Relaxed structures: GeS2

In GeS2, one S atom in 20 was replaced by Si, I or Bi. All runs used one cell of 30 atoms, in which the atoms and the lattice relaxed.

GeS2 (I-42d), relaxed in vdW-DF3-opt2 (Quantum ESPRESSO) (doubtful: it relaxed to a cell whose proportions differ from the given one's by over 8%):
{"group": "I-42d", "cell": {"a": 5.46, "c": 9.303}, "sites": [["Ge", "4a", 0, 0, 0], ["S", "8d", 0.2479, 0.25, 0.125]]}

GeS2 (I-42d), relaxed in r2SCAN+D3(BJ) (our DFT code):
{"group": "I-42d", "cell": {"a": 5.55, "c": 9.087}, "sites": [["Ge", "4a", 0, 0, 0], ["S", "8d", 0.2367, 0.25, 0.125]]}

Si substituting for S in GeS2 (I-42d), 1 in 20, relaxed in HSE06 (our DFT code):
30
Lattice="-0.1999 -0.0736 -9.159 2.5664 8.4523 -4.448 8.5645 -2.9481 4.7443" pbc="T T T"
Ge 2.571 5.599 -11.296
S 4.016 4.299 -10.199
S 6.907 6.768 -10.211
Ge 5.476 5.499 -9.028
S 6.695 4.054 -7.857
S 4.124 1.238 -7.781
S 4.22 6.875 -7.813
Ge 5.356 2.734 -6.654
S 3.805 3.919 -5.621
S 6.783 1.44 -5.519
S 9.734 3.934 -5.392
Si 0.466 1.078 -5.132
Ge 8.349 -2.977 -4.423
Ge 2.379 2.618 -4.373
Ge 8.288 2.604 -4.366
S 6.972 -1.544 -3.474
S 3.999 1.402 -3.359
S 7.121 4.182 -3.277
S 3.931 7.198 -3.275
S 9.543 1.153 -3.247
S 1.419 4.311 -3.212
Ge 2.88 -0.104 -2.214
Ge 8.501 5.497 -2.164
Ge 8.214 -0.242 -2.073
S 6.798 1.302 -1.253
S 1.436 1.242 -1.184
S 4.23 -1.367 -0.97
S 9.873 4.212 -1.017
Ge 5.579 0.063 0.055
S 7.15 -1.283 1.115

Si substituting for S in GeS2 (I-42d), 1 in 20, relaxed in PBEsol (our DFT code):
30
Lattice="-0.1763 -0.0453 -9.1902 2.5117 8.185 -4.4928 8.3132 -2.8548 4.7522" pbc="T T T"
S 3.751 7.009 -12.449
Ge 2.545 5.478 -11.351
S 3.925 4.094 -10.263
Ge 5.365 5.338 -9.101
S 6.629 3.955 -7.893
S 4.043 6.668 -7.883
S 3.934 1.249 -7.842
Ge 5.225 2.685 -6.697
S 4.225 -1.533 -5.822
S 6.588 1.3 -5.579
S 3.707 3.896 -5.634
S 9.479 3.922 -5.398
Si 0.436 0.908 -5.171
Ge 8.112 -2.84 -4.447
Ge 2.301 2.521 -4.425
Ge 8.069 2.492 -4.411
S 6.686 -1.445 -3.507
S 3.973 1.385 -3.387
S 9.373 1.108 -3.257
S 6.842 4.026 -3.312
S 1.318 4.237 -3.275
Ge 2.812 -0.087 -2.226
Ge 8.285 5.3 -2.22
Ge 7.991 -0.241 -2.066
S 6.611 1.357 -1.255
S 1.392 1.299 -1.204
S 4.116 -1.412 -0.988
S 9.607 3.976 -1.035
Ge 5.418 0.068 0.043
S 7.053 -1.224 1.126

Si substituting for S in GeS2 (I-42d), 1 in 20, relaxed in r2SCAN (our DFT code):
30
Lattice="-0.1886 -0.0563 -9.1783 2.5604 8.3864 -4.4758 8.4728 -2.9154 4.751" pbc="T T T"
Ge 2.568 5.576 -11.332
S 6.845 6.758 -10.264
S 3.99 4.249 -10.231
Ge 5.445 5.466 -9.065
S 6.686 4.042 -7.885
S 4.059 1.273 -7.815
S 4.169 6.816 -7.837
Ge 5.324 2.74 -6.682
S 6.727 1.411 -5.554
S 3.803 3.942 -5.622
S 9.644 3.949 -5.414
Si 0.476 1.059 -5.158
Ge 8.263 -2.929 -4.433
Ge 2.372 2.609 -4.407
Ge 8.217 2.588 -4.393
S 6.875 -1.506 -3.483
S 3.989 1.391 -3.38
S 9.488 1.157 -3.264
S 7.027 4.152 -3.303
S 3.936 7.145 -3.294
S 1.39 4.291 -3.24
Ge 2.852 -0.096 -2.224
Ge 8.422 5.455 -2.192
Ge 8.142 -0.221 -2.082
S 1.418 1.258 -1.185
S 6.744 1.337 -1.243
S 4.199 -1.368 -0.982
S 9.776 4.157 -1.03
Ge 5.524 0.082 0.052
S 7.111 -1.255 1.123

Si substituting for S in GeS2 (I-42d), 1 in 20, relaxed in vdW-DF3-opt2 (Quantum ESPRESSO) (doubtful: it relaxed to a cell whose proportions differ from the given one's by over 8%):
30
Lattice="-0.1586 -0.0138 -9.4411 2.5249 8.0784 -4.6478 8.1455 -2.7739 4.8787" pbc="T T T"
S 3.773 6.97 -12.797
Ge 2.534 5.425 -11.715
S 3.872 4.034 -10.554
Ge 5.296 5.31 -9.373
S 3.849 1.326 -8.076
S 6.612 3.97 -8.144
S 3.961 6.599 -8.093
Ge 5.207 2.709 -6.912
S 4.093 -1.414 -5.976
S 6.512 1.272 -5.769
S 3.76 3.942 -5.757
S 9.272 3.952 -5.641
Si 0.504 0.826 -5.374
Ge 7.944 -2.718 -4.57
Ge 2.345 2.496 -4.62
Ge 7.94 2.498 -4.55
S 6.516 -1.332 -3.593
S 3.979 1.363 -3.474
S 6.688 4.02 -3.435
S 1.295 4.178 -3.442
S 9.277 1.169 -3.35
Ge 2.76 -0.053 -2.282
Ge 8.146 5.268 -2.304
Ge 7.887 -0.188 -2.131
S 1.357 1.341 -1.219
S 6.54 1.421 -1.229
S 9.448 3.932 -1.075
S 4.046 -1.395 -1.016
Ge 5.328 0.103 0.047
S 6.943 -1.193 1.162

I substituting for S in GeS2 (I-42d), 1 in 20, spin-polarized, relaxed in HSE06 (our DFT code):
30
Lattice="-0.1366 -0.0306 -9.0201 3.041 8.6754 -4.4443 8.9883 -2.7403 4.6256" pbc="T T T"
Ge 2.934 5.785 -11.189
S 7.37 7.11 -10.084
S 4.453 4.603 -10.041
Ge 5.955 5.834 -8.941
S 7.296 4.379 -7.928
S 4.639 1.637 -7.657
S 4.775 7.271 -7.713
Ge 6.083 3.023 -6.647
I 1.033 1.24 -5.556
S 7.597 1.734 -5.631
S 10.488 4.284 -5.379
S 4.883 4.336 -5.342
Ge 3.281 2.971 -4.472
Ge 8.974 2.982 -4.402
S 7.366 -1.341 -3.541
S 4.238 7.25 -3.421
S 1.897 4.314 -3.266
S 7.714 4.416 -3.252
S 4.382 1.438 -3.175
S 10.082 1.427 -3.228
Ge 8.576 0.06 -2.322
Ge 2.995 0.069 -2.144
Ge 8.985 5.868 -2.14
S 1.383 1.283 -1.173
S 7.274 1.357 -1.087
S 10.496 4.618 -1.074
S 4.342 -1.157 -0.847
Ge 11.929 5.908 0.047
Ge 5.855 0.138 0.14
S 7.166 -1.294 1.23

I substituting for S in GeS2 (I-42d), 1 in 20, spin-polarized, relaxed in PBEsol (our DFT code):
30
Lattice="-0.236 0.0132 -9.1783 2.782 8.3909 -4.5263 8.8182 -2.8012 4.8201" pbc="T T T"
Ge 2.625 5.65 -11.341
S 4.08 4.412 -10.155
S 6.979 6.925 -10.208
Ge 5.585 5.635 -9.039
S 6.953 4.211 -7.999
S 4.301 1.48 -7.792
S 4.393 7.056 -7.803
Ge 5.718 2.852 -6.73
I 1.269 1.479 -5.754
S 7.199 1.549 -5.687
S 4.46 4.154 -5.436
S 10.011 4.185 -5.448
Ge 8.542 2.836 -4.444
Ge 3.173 2.732 -4.252
S 6.955 -1.439 -3.58
S 4.014 7.054 -3.455
S 9.737 1.324 -3.34
S 1.683 4.096 -3.225
S 7.256 4.207 -3.236
S 4.439 1.354 -2.972
Ge 8.263 -0.073 -2.369
Ge 2.946 -0.014 -2.052
Ge 8.635 5.563 -2.116
S 1.371 1.282 -1.114
S 10.095 4.22 -1.064
S 7.096 1.282 -1.033
S 4.243 -1.339 -0.8
Ge 11.449 5.534 0.146
Ge 5.734 0.002 0.191
S 7.119 -1.374 1.282

I substituting for S in GeS2 (I-42d), 1 in 20, spin-polarized, relaxed in r2SCAN (our DFT code):
30
Lattice="-0.1167 -0.0337 -8.9944 3.0287 8.6257 -4.435 8.8719 -2.7081 4.5933" pbc="T T T"
Ge 2.918 5.746 -11.168
S 7.295 7.101 -10.068
S 4.417 4.539 -10.015
Ge 5.907 5.795 -8.923
S 7.267 4.355 -7.91
S 4.569 1.635 -7.661
S 4.714 7.217 -7.686
Ge 6.021 3.015 -6.642
S 7.507 1.706 -5.606
I 1.063 1.171 -5.533
S 10.374 4.303 -5.387
S 4.822 4.356 -5.363
Ge 3.225 2.979 -4.495
Ge 8.884 2.978 -4.398
S 7.277 -1.319 -3.528
S 4.243 7.185 -3.425
S 1.832 4.298 -3.269
S 7.605 4.402 -3.252
S 4.353 1.444 -3.21
S 10.028 1.438 -3.23
Ge 8.513 0.076 -2.322
Ge 2.971 0.079 -2.163
Ge 8.887 5.85 -2.145
S 1.381 1.304 -1.166
S 7.233 1.386 -1.076
S 10.385 4.583 -1.079
S 4.323 -1.166 -0.886
Ge 11.813 5.89 0.029
Ge 5.801 0.151 0.127
S 7.11 -1.27 1.238

Bi substituting for S in GeS2 (I-42d), 1 in 20, spin-polarized, relaxed in HSE06 (our DFT code):
30
Lattice="-0.1629 0.0025 -9.1777 2.8192 8.5835 -4.5409 8.778 -2.8601 4.7409" pbc="T T T"
Ge 2.686 5.748 -11.403
S 4.165 4.546 -10.223
S 7.072 7.016 -10.224
Ge 5.655 5.742 -9.073
S 6.95 4.3 -7.989
S 4.403 1.484 -7.867
S 4.487 7.195 -7.841
Ge 5.717 2.912 -6.754
Bi 1.379 0.988 -5.739
S 7.188 1.642 -5.67
S 10.033 4.19 -5.564
S 4.356 4.154 -5.532
Ge 8.591 2.886 -4.462
Ge 2.936 2.789 -4.437
S 7.178 -1.359 -3.532
S 4.005 7.209 -3.471
S 9.817 1.423 -3.344
S 1.644 4.26 -3.325
S 7.337 4.334 -3.318
S 4.275 1.499 -3.142
Ge 8.547 -0.085 -2.255
Ge 8.656 5.723 -2.192
Ge 2.964 0.036 -2.131
S 1.402 1.276 -1.127
S 7.168 1.267 -1.096
S 10.107 4.437 -1.092
S 4.296 -1.261 -0.914
Ge 5.787 0.039 0.113
Ge 11.461 5.745 0.096
S 7.093 -1.387 1.236

Bi substituting for S in GeS2 (I-42d), 1 in 20, spin-polarized, relaxed in PBEsol (our DFT code):
30
Lattice="-0.1571 0.001 -9.259 2.7193 8.3154 -4.5798 8.4647 -2.7695 4.7823" pbc="T T T"
Ge 2.576 5.562 -11.505
S 4.012 4.309 -10.314
S 6.808 6.893 -10.321
Ge 5.453 5.559 -9.151
S 6.788 4.16 -8.051
S 4.145 1.43 -7.946
S 4.248 6.992 -7.907
Ge 5.489 2.827 -6.809
Bi 1.336 0.779 -5.793
S 6.911 1.507 -5.708
S 4.151 4.108 -5.592
S 9.675 4.166 -5.612
Ge 2.796 2.673 -4.479
Ge 8.275 2.803 -4.498
S 6.826 -1.288 -3.575
S 3.948 6.994 -3.498
S 9.566 1.39 -3.379
S 1.473 4.13 -3.359
S 6.97 4.215 -3.352
S 4.227 1.489 -3.164
Ge 8.28 -0.116 -2.279
Ge 8.349 5.544 -2.213
Ge 2.89 0.05 -2.145
S 1.36 1.33 -1.131
S 6.975 1.301 -1.091
S 9.742 4.202 -1.094
S 4.168 -1.312 -0.934
Ge 5.607 0.042 0.114
Ge 11.037 5.576 0.095
S 6.953 -1.34 1.259

Bi substituting for S in GeS2 (I-42d), 1 in 20, spin-polarized, relaxed in r2SCAN (our DFT code):
30
Lattice="-0.1569 0.0014 -9.2019 2.7873 8.5011 -4.5532 8.6722 -2.8329 4.7492" pbc="T T T"
Ge 2.652 5.689 -11.436
S 6.98 6.98 -10.259
S 4.112 4.468 -10.247
Ge 5.59 5.683 -9.096
S 6.904 4.259 -8.008
S 4.322 1.477 -7.908
S 4.408 7.115 -7.846
Ge 5.645 2.888 -6.775
Bi 1.363 0.927 -5.751
S 7.094 1.598 -5.681
S 4.288 4.145 -5.561
S 9.912 4.184 -5.588
Ge 2.893 2.759 -4.453
Ge 8.487 2.861 -4.476
S 7.066 -1.342 -3.544
S 3.989 7.127 -3.491
S 9.739 1.415 -3.362
S 1.584 4.219 -3.337
S 7.214 4.294 -3.329
S 4.259 1.488 -3.159
Ge 8.461 -0.088 -2.267
Ge 8.549 5.669 -2.2
Ge 2.942 0.035 -2.137
S 1.394 1.291 -1.126
S 7.115 1.284 -1.087
S 9.981 4.364 -1.093
S 4.268 -1.279 -0.93
Ge 5.733 0.043 0.111
Ge 11.322 5.691 0.092
S 7.044 -1.367 1.253

Bi substituting for S in GeS2 (I-42d), 1 in 20, spin-polarized, relaxed in r2SCAN+D3(BJ) (our DFT code):
30
Lattice="-0.1468 0.0008 -9.2818 2.7189 8.3133 -4.594 8.4454 -2.7696 4.7847" pbc="T T T"
Ge 2.586 5.56 -11.541
S 6.8 6.869 -10.353
S 4.008 4.318 -10.338
Ge 5.453 5.55 -9.174
S 6.784 4.16 -8.075
S 4.162 1.446 -7.994
S 4.253 6.945 -7.905
Ge 5.494 2.826 -6.842
Bi 1.317 0.847 -5.789
S 6.899 1.517 -5.724
S 9.651 4.141 -5.652
S 4.158 4.102 -5.632
Ge 2.808 2.697 -4.499
Ge 8.264 2.801 -4.52
S 6.842 -1.305 -3.572
S 3.942 6.961 -3.526
S 9.546 1.396 -3.398
S 1.485 4.131 -3.375
S 6.977 4.205 -3.361
S 4.2 1.462 -3.205
Ge 8.258 -0.083 -2.292
Ge 2.876 0.033 -2.165
Ge 8.332 5.542 -2.221
S 1.368 1.307 -1.132
S 6.961 1.305 -1.083
S 9.724 4.219 -1.097
S 4.181 -1.297 -0.961
Ge 5.597 0.046 0.109
Ge 11.033 5.566 0.094
S 6.918 -1.331 1.274
